Relaxed structures: V4GeSiN2

In V4GeSiN2, one Ge atom in 4 was replaced by Al or Ga. All runs used one cell of 32 atoms, in which the atoms and the lattice relaxed.

V4GeSiN2 (P-6m2), relaxed in PBEsol:
{"group": "P-6m2", "cell": {"a": 2.927, "c": 11.999}, "sites": [["Ge", "1a", 0, 0, 0], ["N", "2i", "2/3", "1/3", 0.2527], ["Si", "1d", "1/3", "2/3", 0.5], ["V", "2g", 0, 0, 0.3414], ["V", "2h", "1/3", "2/3", 0.1665]]}

V4GeSiN2 (P-6m2), relaxed in r2SCAN+D3(BJ):
{"group": "P-6m2", "cell": {"a": 2.934, "c": 11.94}, "sites": [["Ge", "1a", 0, 0, 0], ["N", "2i", "2/3", "1/3", 0.253], ["Si", "1d", "1/3", "2/3", 0.5], ["V", "2g", 0, 0, 0.3433], ["V", "2h", "1/3", "2/3", 0.166]]}

V4GeSiN2 (P-6m2), relaxed in HSE06:
{"group": "P-6m2", "cell": {"a": 2.944, "c": 11.835}, "sites": [["Ge", "1a", 0, 0, 0], ["N", "2h", "1/3", "2/3", 0.2539], ["Si", "1f", "2/3", "1/3", 0.5], ["V", "2g", 0, 0, 0.3428], ["V", "2i", "2/3", "1/3", 0.1689]]}

Al substituting for Ge in V4GeSiN2 (P-6m2), 1 in 4, relaxed in r2SCAN:
{"group": "P-6m2", "cell": {"a": 5.863, "c": 12.148}, "sites": [["Al", "1a", 0, 0, 0], ["Ge", "3j", 0.0021, 0.501, 0], ["N", "2h", "1/3", "2/3", 0.257], ["N", "6n", 0.3322, 0.1661, 0.2538], ["Si", "1f", "2/3", "1/3", 0.5], ["Si", "3k", 0.1677, 0.3355, 0.5], ["V", "2g", 0, 0, 0.3442], ["V", "2i", "2/3", "1/3", 0.1669], ["V", "6n", 0.1685, 0.337, 0.1688], ["V", "6n", 0.5006, 0.0012, 0.344]]}

Al substituting for Ge in V4GeSiN2 (P-6m2), 1 in 4, relaxed in PBEsol:
{"group": "P-6m2", "cell": {"a": 5.822, "c": 12.142}, "sites": [["Al", "1a", 0, 0, 0], ["Ge", "3j", 0.0026, 0.5013, 0], ["N", "2h", "1/3", "2/3", 0.2567], ["N", "6n", 0.3326, 0.1663, 0.2534], ["Si", "1f", "2/3", "1/3", 0.5], ["Si", "3k", 0.1671, 0.3342, 0.5], ["V", "2g", 0, 0, 0.3422], ["V", "2i", "2/3", "1/3", 0.1666], ["V", "6n", 0.1686, 0.3373, 0.1688], ["V", "6n", 0.5007, 0.0013, 0.3426]]}

Al substituting for Ge in V4GeSiN2 (P-6m2), 1 in 4, relaxed in r2SCAN+D3(BJ):
{"group": "P-6m2", "cell": {"a": 5.825, "c": 12.109}, "sites": [["Al", "1a", 0, 0, 0], ["Ge", "3j", 0.0019, 0.501, 0], ["N", "2h", "1/3", "2/3", 0.257], ["N", "6n", 0.3321, 0.1661, 0.2538], ["Si", "1f", "2/3", "1/3", 0.5], ["Si", "3k", 0.1679, 0.3358, 0.5], ["V", "2g", 0, 0, 0.3448], ["V", "2i", "2/3", "1/3", 0.1663], ["V", "6n", 0.1686, 0.3372, 0.1681], ["V", "6n", 0.5006, 0.0013, 0.3444]]}

Al substituting for Ge in V4GeSiN2 (P-6m2), 1 in 4, relaxed in HSE06:
{"group": "P-6m2", "cell": {"a": 5.864, "c": 11.952}, "sites": [["Al", "1a", 0, 0, 0], ["Ge", "3j", 0.002, 0.501, 0], ["N", "2h", "1/3", "2/3", 0.259], ["N", "6n", 0.3309, 0.1654, 0.2542], ["Si", "1f", "2/3", "1/3", 0.5], ["Si", "3k", 0.1681, 0.3362, 0.5], ["V", "2g", 0, 0, 0.3447], ["V", "2i", "2/3", "1/3", 0.1704], ["V", "6n", 0.1692, 0.3384, 0.1712], ["V", "6n", 0.5007, 0.0015, 0.344]]}

Ga substituting for Ge in V4GeSiN2 (P-6m2), 1 in 4, relaxed in r2SCAN:
{"group": "P-6m2", "cell": {"a": 5.886, "c": 12.057}, "sites": [["Ga", "1a", 0, 0, 0], ["Ge", "3j", 0.0018, 0.5009, 0], ["N", "2h", "1/3", "2/3", 0.2553], ["N", "6n", 0.3324, 0.1662, 0.2533], ["Si", "1f", "2/3", "1/3", 0.5], ["Si", "3k", 0.1675, 0.3349, 0.5], ["V", "2g", 0, 0, 0.3437], ["V", "2i", "2/3", "1/3", 0.1666], ["V", "6n", 0.1681, 0.3361, 0.168], ["V", "6n", 0.5004, 0.0008, 0.3434]]}

Ga substituting for Ge in V4GeSiN2 (P-6m2), 1 in 4, relaxed in PBEsol:
{"group": "P-6m2", "cell": {"a": 5.838, "c": 12.066}, "sites": [["Ga", "1a", 0, 0, 0], ["Ge", "3j", 0.0018, 0.5009, 0], ["N", "2h", "1/3", "2/3", 0.255], ["N", "6n", 0.3327, 0.1664, 0.253], ["Si", "1f", "2/3", "1/3", 0.5], ["Si", "3k", 0.167, 0.334, 0.5], ["V", "2g", 0, 0, 0.3418], ["V", "2i", "2/3", "1/3", 0.1663], ["V", "6n", 0.1681, 0.3361, 0.1678], ["V", "6n", 0.5004, 0.0008, 0.342]]}

Ga substituting for Ge in V4GeSiN2 (P-6m2), 1 in 4, relaxed in r2SCAN+D3(BJ):
{"group": "P-6m2", "cell": {"a": 5.848, "c": 12.014}, "sites": [["Ga", "1a", 0, 0, 0], ["Ge", "3j", 0.0016, 0.5008, 0], ["N", "2h", "1/3", "2/3", 0.2553], ["N", "6n", 0.3325, 0.1662, 0.2533], ["Si", "1f", "2/3", "1/3", 0.5], ["Si", "3k", 0.1674, 0.3347, 0.5], ["V", "2g", 0, 0, 0.3441], ["V", "2i", "2/3", "1/3", 0.166], ["V", "6n", 0.1681, 0.3362, 0.1673], ["V", "6n", 0.5004, 0.0008, 0.3439]]}

Ga substituting for Ge in V4GeSiN2 (P-6m2), 1 in 4, relaxed in HSE06:
{"group": "P-6m2", "cell": {"a": 5.877, "c": 11.895}, "sites": [["Ga", "1a", 0, 0, 0], ["Ge", "3j", 0.001, 0.5005, 0], ["N", "2h", "1/3", "2/3", 0.2571], ["N", "6n", 0.3315, 0.1658, 0.254], ["Si", "1f", "2/3", "1/3", 0.5], ["Si", "3k", 0.1677, 0.3353, 0.5], ["V", "2g", 0, 0, 0.3439], ["V", "2i", "2/3", "1/3", 0.1697], ["V", "6n", 0.1687, 0.3374, 0.1704], ["V", "6n", 0.5005, 0.001, 0.3435]]}
